Relaxed structures: AgNO2

In AgNO2, one Ag atom in 8 was replaced by Cd, Au or Hg. All runs used one cell of 32 atoms, in which the atoms and the lattice relaxed.

Cd substituting for Ag in AgNO2 (Imm2), 1 in 8, spin-polarized, relaxed in r2SCAN+D3(BJ) (VASP):
{"group": "Fmm2", "cell": {"a": 12.311, "b": 12.823, "c": 10.289}, "sites": [["Ag", "4a", 0, 0, 0.9732], ["Ag", "8c", 0, 0.2291, 0.981], ["Ag", "16e", 0.2473, 0.1286, 0.728], ["Cd", "4a", 0, 0, 0.4608], ["N", "4a", 0, 0, 0.1859], ["N", "4a", 0, 0, 0.6971], ["N", "8c", 0, 0.2486, 0.2009], ["N", "16e", 0.2359, 0.1186, 0.4461], ["O", "8d", 0.0862, 0, 0.7645], ["O", "8d", 0.0866, 0, 0.2541], ["O", "16e", 0.086, 0.2473, 0.7685], ["O", "16e", 0.1465, 0.1161, 0.5095], ["O", "16e", 0.1816, 0.1285, 0.0184]]}

Cd substituting for Ag in AgNO2 (Imm2), 1 in 8, spin-polarized, relaxed in rev-vdW-DF2 (VASP):
{"group": "Fmm2", "cell": {"a": 12.624, "b": 13.05, "c": 10.21}, "sites": [["Ag", "4a", 0, 0, 0.9721], ["Ag", "8c", 0, 0.2285, 0.9823], ["Ag", "16e", 0.2488, 0.1295, 0.7298], ["Cd", "4a", 0, 0, 0.4612], ["N", "4a", 0, 0, 0.1835], ["N", "4a", 0, 0, 0.6956], ["N", "8c", 0, 0.2498, 0.7003], ["N", "16e", 0.2348, 0.1191, 0.4458], ["O", "8d", 0.0847, 0, 0.7635], ["O", "8d", 0.085, 0, 0.2518], ["O", "16e", 0.0844, 0.2455, 0.7687], ["O", "16e", 0.1469, 0.1154, 0.5085], ["O", "16e", 0.1847, 0.1294, 0.0202]]}

Au substituting for Ag in AgNO2 (Imm2), 1 in 8, relaxed in r2SCAN+D3(BJ) (VASP):
{"group": "Fmm2", "cell": {"a": 12.819, "b": 12.878, "c": 10.184}, "sites": [["Ag", "4a", 0, 0, 0.0331], ["Ag", "8d", 0.231, 0, 0.5205], ["Ag", "16e", 0.1287, 0.25, 0.2707], ["Au", "4a", 0, 0, 0.519], ["N", "4a", 0, 0, 0.3196], ["N", "4a", 0, 0, 0.7975], ["N", "8d", 0.2495, 0, 0.8014], ["N", "16e", 0.1271, 0.2365, 0.0526], ["O", "8c", 0, 0.0815, 0.7292], ["O", "8c", 0, 0.0831, 0.2551], ["O", "16e", 0.1189, 0.1527, 0.9905], ["O", "16e", 0.1375, 0.1839, 0.4814], ["O", "16e", 0.2455, 0.0823, 0.7344]]}

Au substituting for Ag in AgNO2 (Imm2), 1 in 8, relaxed in rev-vdW-DF2 (VASP):
{"group": "Fmm2", "cell": {"a": 13.034, "b": 13.291, "c": 10.096}, "sites": [["Ag", "4a", 0, 0, 0.0291], ["Ag", "8d", 0.2286, 0, 0.5204], ["Ag", "16e", 0.1292, 0.245, 0.2703], ["Au", "4a", 0, 0, 0.5189], ["N", "4a", 0, 0, 0.3168], ["N", "4a", 0, 0, 0.7996], ["N", "8d", 0.2498, 0, 0.8025], ["N", "16e", 0.1266, 0.2359, 0.0535], ["O", "8c", 0, 0.0796, 0.731], ["O", "8c", 0, 0.0809, 0.2511], ["O", "16e", 0.1193, 0.1545, 0.9907], ["O", "16e", 0.1356, 0.1856, 0.4819], ["O", "16e", 0.2447, 0.0802, 0.735]]}

Hg substituting for Ag in AgNO2 (Imm2), 1 in 8, relaxed in r2SCAN+D3(BJ) (VASP) (doubtful: two programs disagree under rev-vdW-DF2):
{"group": "Fmm2", "cell": {"a": 12.662, "b": 12.783, "c": 10.388}, "sites": [["Ag", "4a", 0, 0, 0.0182], ["Ag", "8d", 0.2402, 0, 0.5254], ["Ag", "16e", 0.1278, 0.2498, 0.2736], ["Hg", "4a", 0, 0, 0.5238], ["N", "4a", 0, 0, 0.2882], ["N", "4a", 0, 0, 0.8087], ["N", "8d", 0.2494, 0, 0.8047], ["N", "16e", 0.1268, 0.2444, 0.0534], ["O", "8c", 0, 0.0832, 0.2248], ["O", "8c", 0, 0.0837, 0.746], ["O", "16e", 0.125, 0.1603, 0.9904], ["O", "16e", 0.1289, 0.174, 0.4838], ["O", "16e", 0.248, 0.0829, 0.7386]]}

Hg substituting for Ag in AgNO2 (Imm2), 1 in 8, relaxed in rev-vdW-DF2 (VASP) (doubtful: two programs disagree under rev-vdW-DF2):
{"group": "Fmm2", "cell": {"a": 12.829, "b": 13.177, "c": 10.305}, "sites": [["Ag", "4a", 0, 0, 0.0175], ["Ag", "8d", 0.2406, 0, 0.5246], ["Ag", "16e", 0.1283, 0.2485, 0.2729], ["Hg", "4a", 0, 0, 0.5235], ["N", "4a", 0, 0, 0.2876], ["N", "4a", 0, 0, 0.8098], ["N", "8d", 0.2497, 0, 0.8055], ["N", "16e", 0.1264, 0.2447, 0.0542], ["O", "8c", 0, 0.0812, 0.2236], ["O", "8c", 0, 0.0819, 0.747], ["O", "16e", 0.1253, 0.1628, 0.9904], ["O", "16e", 0.128, 0.1754, 0.484], ["O", "16e", 0.248, 0.0809, 0.7386]]}
